Relaxed structures: Cu2GaAlS4

One point defect at a time was put into Cu2GaAlS4: Al vacancy; Cu-on-Ga antisite. The perfect cell has 32 atoms. Its lattice was held, and the atoms relaxed.

A neutral Al vacancy in Cu2GaAlS4 (I-4), 32-atom cell, relaxed in PBE (Quantum ESPRESSO):
{"group": "I-4", "cell": {"a": 7.565, "c": 21.167}, "sites": [["Al", "2b", 0, 0, 0.5], ["Al", "2c", 0, 0.5, 0.25], ["Al", "2d", 0, 0.5, 0.75], ["Cu", "4e", 0, 0, 0.2489], ["Cu", "4f", 0, 0.5, 0.0076], ["Cu", "8g", 0.2431, 0.2529, 0.1244], ["Ga", "8g", 0.2379, 0.748, 0.1214], ["S", "8g", 0.0003, 0.2499, 0.3113], ["S", "8g", 0.001, 0.751, 0.5617], ["S", "8g", 0.0012, 0.2529, 0.8128], ["S", "8g", 0.0064, 0.2425, 0.0605]]}

A neutral Cu-on-Ga antisite in Cu2GaAlS4 (I-4), 32-atom cell, spin-polarized, relaxed in PBE (Quantum ESPRESSO):
{"group": "I-4", "cell": {"a": 7.565, "c": 21.167}, "sites": [["Al", "8g", 0.2445, 0.2512, 0.1235], ["Cu", "2a", 0, 0, 0], ["Cu", "4e", 0, 0, 0.2487], ["Cu", "4f", 0, 0.5, 0.0043], ["Cu", "8g", 0.2464, 0.7473, 0.1247], ["Ga", "2b", 0, 0, 0.5], ["Ga", "2c", 0, 0.5, 0.25], ["Ga", "2d", 0, 0.5, 0.75], ["S", "8g", 0.0003, 0.7526, 0.0626], ["S", "8g", 0.0025, 0.7497, 0.8139], ["S", "8g", 0.0027, 0.2513, 0.5629], ["S", "8g", 0.0034, 0.7524, 0.3125]]}
